Relaxed structures: BaSi2

Hydrostatic pressure was applied to BaSi2. The atoms and the lattice relaxed at each pressure.

BaSi2 (Pnma), at 2 GPa, relaxed in r2SCAN (VASP):
{"group": "Pnma", "cell": {"a": 8.842, "b": 6.648, "c": 11.417}, "sites": [["Ba", "4c", 0.0156, 0.25, 0.8082], ["Ba", "4c", 0.1627, 0.75, 0.5954], ["Si", "4c", 0.0849, 0.75, 0.9095], ["Si", "4c", 0.1957, 0.25, 0.5349], ["Si", "8d", 0.1919, 0.0714, 0.3552]]}

BaSi2 (Pnma), at 2 GPa, relaxed in PBEsol (GPAW):
{"group": "Pnma", "cell": {"a": 8.699, "b": 6.548, "c": 11.204}, "sites": [["Ba", "4c", 0.018, 0.25, 0.8119], ["Ba", "4c", 0.165, 0.75, 0.5941], ["Si", "4c", 0.0838, 0.75, 0.9055], ["Si", "4c", 0.1914, 0.25, 0.5372], ["Si", "8d", 0.1865, 0.0674, 0.3525]]}

BaSi2 (Pnma), at 4 GPa, relaxed in r2SCAN (VASP):
{"group": "Pnma", "cell": {"a": 8.693, "b": 6.561, "c": 11.263}, "sites": [["Ba", "4c", 0.0172, 0.25, 0.8095], ["Ba", "4c", 0.1666, 0.75, 0.5952], ["Si", "4c", 0.0846, 0.75, 0.9083], ["Si", "4c", 0.193, 0.25, 0.5359], ["Si", "8d", 0.1889, 0.0698, 0.3546]]}

BaSi2 (Pnma), at 4 GPa, relaxed in PBEsol (GPAW):
{"group": "Pnma", "cell": {"a": 8.55, "b": 6.466, "c": 11.045}, "sites": [["Ba", "4c", 0.0199, 0.25, 0.8142], ["Ba", "4c", 0.1695, 0.75, 0.5934], ["Si", "4c", 0.0841, 0.75, 0.9033], ["Si", "4c", 0.1881, 0.25, 0.5382], ["Si", "8d", 0.1825, 0.0657, 0.3515]]}

BaSi2 (Pnma), at 6 GPa, relaxed in r2SCAN (VASP):
{"group": "Pnma", "cell": {"a": 8.572, "b": 6.487, "c": 11.12}, "sites": [["Ba", "4c", 0.0188, 0.25, 0.8113], ["Ba", "4c", 0.1698, 0.75, 0.5946], ["Si", "4c", 0.0848, 0.75, 0.9067], ["Si", "4c", 0.1906, 0.25, 0.5367], ["Si", "8d", 0.1858, 0.0685, 0.3538]]}

BaSi2 (Pnma), at 6 GPa, relaxed in PBEsol (GPAW):
{"group": "Pnma", "cell": {"a": 8.426, "b": 6.395, "c": 10.9}, "sites": [["Ba", "4c", 0.0218, 0.25, 0.8168], ["Ba", "4c", 0.1737, 0.75, 0.5925], ["Si", "4c", 0.0851, 0.75, 0.901], ["Si", "4c", 0.1846, 0.25, 0.5392], ["Si", "8d", 0.1781, 0.0643, 0.3504]]}

BaSi2 (Pnma), at 8 GPa, relaxed in r2SCAN (VASP):
{"group": "Pnma", "cell": {"a": 8.466, "b": 6.417, "c": 10.999}, "sites": [["Ba", "4c", 0.0204, 0.25, 0.8135], ["Ba", "4c", 0.1736, 0.75, 0.5945], ["Si", "4c", 0.0862, 0.75, 0.9053], ["Si", "4c", 0.1874, 0.25, 0.5376], ["Si", "8d", 0.182, 0.067, 0.3533]]}

BaSi2 (Pnma), at 8 GPa, relaxed in PBEsol (GPAW):
{"group": "Pnma", "cell": {"a": 8.315, "b": 6.334, "c": 10.766}, "sites": [["Ba", "4c", 0.0237, 0.25, 0.8198], ["Ba", "4c", 0.1776, 0.75, 0.5912], ["Si", "4c", 0.0864, 0.75, 0.8981], ["Si", "4c", 0.1814, 0.25, 0.5399], ["Si", "8d", 0.1736, 0.0629, 0.3491]]}
